Relaxed structures: CuIn2Bi

Hydrostatic pressure was applied to CuIn2Bi. The atoms and the lattice relaxed at each pressure.

CuIn2Bi (R3m), relaxed in r2SCAN (VASP):
{"group": "R3m", "cell": {"a": 4.386, "c": 17.813}, "sites": [["Bi", "3a", 0, 0, 0.1659], ["Cu", "3a", 0, 0, 0.0091], ["In", "3a", 0, 0, 0.3943], ["In", "3a", 0, 0, 0.6113]]}

CuIn2Bi (R3m), relaxed in PBEsol (GPAW):
{"group": "R3m", "cell": {"a": 4.342, "c": 17.571}, "sites": [["Bi", "3a", 0, 0, 0.8326], ["Cu", "3a", 0, 0, 0.9926], ["In", "3a", 0, 0, 0.3883], ["In", "3a", 0, 0, 0.6059]]}

CuIn2Bi (R3m), relaxed in WC (SIESTA):
{"group": "R3m", "cell": {"a": 4.379, "c": 17.653}, "sites": [["Bi", "3a", 0, 0, 0.832], ["Cu", "3a", 0, 0, 0.9946], ["In", "3a", 0, 0, 0.3881], ["In", "3a", 0, 0, 0.6048]]}

CuIn2Bi (R3m), at 1.5 GPa, relaxed in r2SCAN (VASP):
{"group": "R3m", "cell": {"a": 4.349, "c": 17.651}, "sites": [["Bi", "3a", 0, 0, 0.1666], ["Cu", "3a", 0, 0, 0.0084], ["In", "3a", 0, 0, 0.3944], ["In", "3a", 0, 0, 0.6112]]}

CuIn2Bi (R3m), at 1.5 GPa, relaxed in PBEsol (GPAW):
{"group": "R3m", "cell": {"a": 4.31, "c": 17.412}, "sites": [["Bi", "3a", 0, 0, 0.168], ["Cu", "3a", 0, 0, 0.0066], ["In", "3a", 0, 0, 0.3942], ["In", "3a", 0, 0, 0.6117]]}

CuIn2Bi (R3m), at 1.5 GPa, relaxed in WC (SIESTA):
{"group": "R3m", "cell": {"a": 4.346, "c": 17.5}, "sites": [["Bi", "3a", 0, 0, 0.8315], ["Cu", "3a", 0, 0, 0.9953], ["In", "3a", 0, 0, 0.388], ["In", "3a", 0, 0, 0.6046]]}

CuIn2Bi (R3m), at 3 GPa, relaxed in r2SCAN (VASP):
{"group": "R3m", "cell": {"a": 4.318, "c": 17.502}, "sites": [["Bi", "3a", 0, 0, 0.8328], ["Cu", "3a", 0, 0, 0.9922], ["In", "3a", 0, 0, 0.3888], ["In", "3a", 0, 0, 0.6056]]}

CuIn2Bi (R3m), at 3 GPa, relaxed in PBEsol (GPAW):
{"group": "R3m", "cell": {"a": 4.282, "c": 17.272}, "sites": [["Bi", "3a", 0, 0, 0.1685], ["Cu", "3a", 0, 0, 0.006], ["In", "3a", 0, 0, 0.3943], ["In", "3a", 0, 0, 0.6118]]}

CuIn2Bi (R3m), at 3 GPa, relaxed in WC (SIESTA):
{"group": "R3m", "cell": {"a": 4.318, "c": 17.343}, "sites": [["Bi", "3a", 0, 0, 0.831], ["Cu", "3a", 0, 0, 0.9959], ["In", "3a", 0, 0, 0.3879], ["In", "3a", 0, 0, 0.6046]]}

CuIn2Bi (R3m), at 6 GPa, relaxed in r2SCAN (VASP):
{"group": "R3m", "cell": {"a": 4.265, "c": 17.255}, "sites": [["Bi", "3a", 0, 0, 0.832], ["Cu", "3a", 0, 0, 0.9933], ["In", "3a", 0, 0, 0.3887], ["In", "3a", 0, 0, 0.6054]]}

CuIn2Bi (R3m), at 6 GPa, relaxed in PBEsol (GPAW):
{"group": "R3m", "cell": {"a": 4.233, "c": 17.037}, "sites": [["Bi", "3a", 0, 0, 0.8309], ["Cu", "3a", 0, 0, 0.9951], ["In", "3a", 0, 0, 0.3881], ["In", "3a", 0, 0, 0.6053]]}

CuIn2Bi (R3m), at 6 GPa, relaxed in WC (SIESTA):
{"group": "R3m", "cell": {"a": 4.271, "c": 17.074}, "sites": [["Bi", "3a", 0, 0, 0.8303], ["Cu", "3a", 0, 0, 0.997], ["In", "3a", 0, 0, 0.3877], ["In", "3a", 0, 0, 0.6044]]}
